Relaxed structures: YScN2

One point defect at a time was put into YScN2: Y vacancy; Sc-on-Y antisite; N interstitial. The perfect cell has 32 atoms. Its lattice was held, and the atoms relaxed.

YScN2 (P4/mmm), relaxed in r2SCAN (VASP):
{"group": "P4/mmm", "cell": {"a": 3.343, "c": 4.715}, "sites": [["N", "1b", 0, 0, 0.5], ["N", "1c", 0.5, 0.5, 0], ["Sc", "1a", 0, 0, 0], ["Y", "1d", 0.5, 0.5, 0.5]]}

A neutral Y vacancy in YScN2 (P4/mmm), 32-atom cell, spin-polarized, relaxed in r2SCAN (VASP):
{"group": "I4/mmm", "cell": {"a": 9.455, "c": 9.429}, "sites": [["N", "4d", 0, 0.5, 0.25], ["N", "4e", 0, 0, 0.2579], ["N", "8f", 0.25, 0.25, 0.25], ["N", "8i", 0, 0.262, 0], ["N", "8j", 0, 0.2492, 0.5], ["Sc", "16n", 0, 0.247, 0.248], ["Y", "2b", 0, 0, 0.5], ["Y", "4c", 0, 0.5, 0], ["Y", "8h", 0.2455, 0.2455, 0]]}

A neutral Y vacancy in YScN2 (P4/mmm), 32-atom cell, spin-polarized, relaxed in PBEsol (VASP) (doubtful):
{"group": "I4/mmm", "cell": {"a": 9.377, "c": 9.348}, "sites": [["N", "4d", 0, 0.5, 0.25], ["N", "4e", 0, 0, 0.2581], ["N", "8f", 0.25, 0.25, 0.25], ["N", "8i", 0, 0.2619, 0], ["N", "8j", 0, 0.249, 0.5], ["Sc", "16n", 0, 0.2463, 0.2467], ["Y", "2b", 0, 0, 0.5], ["Y", "4c", 0, 0.5, 0], ["Y", "8h", 0.2452, 0.2452, 0]]}

A neutral Sc-on-Y antisite in YScN2 (P4/mmm), 32-atom cell, relaxed in r2SCAN (VASP):
{"group": "I4/mmm", "cell": {"a": 9.455, "c": 9.429}, "sites": [["N", "4d", 0, 0.5, 0.25], ["N", "4e", 0, 0, 0.2439], ["N", "8f", 0.25, 0.25, 0.25], ["N", "8i", 0, 0.2438, 0], ["N", "8j", 0, 0.2499, 0.5], ["Sc", "2a", 0, 0, 0], ["Sc", "16n", 0, 0.2482, 0.2481], ["Y", "2b", 0, 0, 0.5], ["Y", "4c", 0, 0.5, 0], ["Y", "8h", 0.249, 0.249, 0]]}

A neutral Sc-on-Y antisite in YScN2 (P4/mmm), 32-atom cell, relaxed in PBEsol (VASP):
{"group": "I4/mmm", "cell": {"a": 9.377, "c": 9.348}, "sites": [["N", "4d", 0, 0.5, 0.25], ["N", "4e", 0, 0, 0.2439], ["N", "8f", 0.25, 0.25, 0.25], ["N", "8i", 0, 0.2437, 0], ["N", "8j", 0, 0.2499, 0.5], ["Sc", "2a", 0, 0, 0], ["Sc", "16n", 0, 0.2482, 0.2482], ["Y", "2b", 0, 0, 0.5], ["Y", "4c", 0, 0.5, 0], ["Y", "8h", 0.249, 0.249, 0]]}

A neutral N interstitial in YScN2 (P4/mmm), 32-atom cell, spin-polarized, relaxed in r2SCAN (VASP):
33
Lattice="4.7276 4.7146 4.7276 4.7276 4.7146 -4.7276 -4.7276 4.7146 -4.7276" pbc="T T T"
N 0.033 9.427 -7.061
Sc 2.348 9.389 -7.063
N 2.348 11.746 -7.063
Y -2.379 7.031 -4.695
N -0.035 7.033 -4.718
Y 2.348 7.031 -4.736
N 4.731 7.034 -4.718
Sc -0.015 9.388 -4.7
N 2.346 9.351 -4.748
Sc 4.713 9.388 -4.7
Y 2.348 11.746 -4.703
N 4.693 11.748 -4.68
Sc 4.713 14.102 -4.7
N -2.382 4.637 -4.648
N 2.348 2.959 -2.335
N -0.066 4.712 -2.333
Sc 2.348 4.89 -2.335
Y -0.053 7.031 -2.335
N 2.348 7.031 -2.335
Y 4.749 7.031 -2.335
Sc 2.348 9.173 -2.335
N -0.066 9.351 -2.333
N 4.761 9.351 -2.333
Sc 7.076 9.389 -2.335
N 2.348 11.104 -2.335
Y 4.716 11.746 -2.335
N 7.076 11.746 -2.335
N 4.73 7.033 0.048
Sc 4.713 9.388 0.028
N 7.074 9.427 -0.02
N 2.346 4.712 0.079
Y 2.348 7.031 0.066
Y 4.708 7.031 2.392
